Monoclinic Ag6MnNi2O6 from first principles

The starting structure is that of Na2MnO2 (C2/c), with the Mn on one of its sites replaced by Ni, and Na replaced by Ag.

VASP relaxed the atoms and the lattice in PBE+U, with PBE PAW potentials (O, Mn_pv, Ni_pv, Ag), a 520 eV cutoff, Gaussian smearing of 0.05 eV, U = 3.9 eV on Mn d, U = 6.2 eV on Ni d and 3×3×4 k-points along the computed cell's own vectors. r2SCAN was run once at that geometry, with no U, from the same starting spins. The spins are collinear and spin–orbit coupling is left out, so no moment has an orbital part. An atom's moment is the part within a sphere round it, so the atoms' moments needn't add up to the cell's. In a test, such moments on V to Ni lay typically 0.2 to 0.4 μB from measured ordered moments. In a test, a search of spin orders like the one below ended with antiparallel spins for three in four known antiferromagnets, and with parallel ones for seven in eight ferromagnets.

Computing times, on virtual CPUs of a shared server
Method | k-points | Work | Runs | Total CPU time
PBE+U (VASP) | 3×3×4 | 1 cell of 30 atoms, relaxed | 13 | 41 h
r2SCAN (VASP) | 3×3×4 | 1 cell of 30 atoms, fixed geometry | 1 | 4.4 h
A total includes any relaxation, mostly from another method's geometry, and further runs for band edges, spin states, other properties or references, whose cells and meshes can differ.

The atoms moved far, or the cell changed much in shape, as it relaxed. So its bonds may not be those of the starting structure. The PBE+U formation energy is against the pure elements, each relaxed by the same method but with no U on Mn or Ni. It includes the fitted corrections of Wang et al. (2021) that the Materials Project uses: −0.687 eV for each O, −1.668 eV for each Mn and −2.541 eV for each Ni. In a test on known compounds, such values lay typically 0.05 eV per atom from measured enthalpies, and over 0.18 in one case of ten. It doesn't show whether the crystal is stable against other compounds.

The crystal is monoclinic (C2/c). Its 30-atom cell in JSON:
{"lattice_angstrom": [[6.212, -6.0136, 0.3851], [6.212, 6.0136, 0.3851], [-2.6034, 0.0, 6.1705]], "species": ["O", "O", "O", "O", "O", "O", "O", "O", "O", "O", "O", "O", "Mn", "Mn", "Ni", "Ni", "Ni", "Ni", "Ag", "Ag", "Ag", "Ag", "Ag", "Ag", "Ag", "Ag", "Ag", "Ag", "Ag", "Ag"], "fractional": [[0.886, 0.2974, 0.5407], [0.7026, 0.114, 0.9593], [0.114, 0.7026, 0.4593], [0.2974, 0.886, 0.0407], [0.8537, 0.7914, 0.6816], [0.2086, 0.1463, 0.8184], [0.7914, 0.8537, 0.1816], [0.1463, 0.2086, 0.3184], [0.4808, 0.261, 0.2747], [0.739, 0.5192, 0.2253], [0.261, 0.4808, 0.7747], [0.5192, 0.739, 0.7253], [0.2833, 0.7167, 0.75], [0.7167, 0.2833, 0.25], [0.1249, 0.2836, 0.6227], [0.7164, 0.8751, 0.8773], [0.8751, 0.7164, 0.3773], [0.2836, 0.1249, 0.1227], [0.0291, 0.9709, 0.75], [0.9709, 0.0291, 0.25], [0.2192, 0.7808, 0.25], [0.7808, 0.2192, 0.75], [0.1153, 0.4544, 0.3055], [0.5456, 0.8847, 0.1945], [0.8847, 0.5456, 0.6945], [0.4544, 0.1153, 0.8055], [0.4298, 0.371, 0.5738], [0.5702, 0.629, 0.4262], [0.371, 0.4298, 0.0738], [0.629, 0.5702, 0.9262]]}

Spin moments in μB, in the same order of atoms:
PBE+U: −0.04 −0.04 0.04 0.04 0.00 0.00 0.00 0.00 0.03 0.03 −0.03 −0.03 4.56 −4.56 −1.74 −1.74 1.74 1.74 0.00 0.00 0.01 −0.01 0.00 0.00 0.00 0.00 0.00 0.00 0.00 0.00
r2SCAN: −0.06 −0.06 0.06 0.06 0.01 0.01 −0.01 −0.01 0.04 0.04 −0.04 −0.04 4.42 −4.42 −1.59 −1.59 1.59 1.59 0.00 0.00 0.01 −0.01 0.00 0.00 0.00 0.00 0.00 0.00 0.00 0.00

Net spin moment of the 30-atom cell: PBE+U gives 0.00 μB, r2SCAN gives 0.00 μB
Formation energy: PBE+U gives −0.615 eV/atom
Volume: PBE+U gives 15.77 Å³ per atom

In PBE+U the state given has antiparallel spins that cancel, and a gap at the computed k-points. Its spins started with sizes of 5 μB on Mn and 3 μB on Ni. The crystal was first relaxed from a start with parallel spins, and two other patterns of signs were then tried at that geometry. The lower lay 15 meV per atom of Mn or Ni below the first state, so it was relaxed in its turn and is the one given. The first had parallel spins, with a net moment of 18.00 μB for this cell. An order that wasn't tried may lie lower. The relaxation kept the symmetry of the atoms and their starting spins. Any distortions of under 0.02 Å were then averaged out.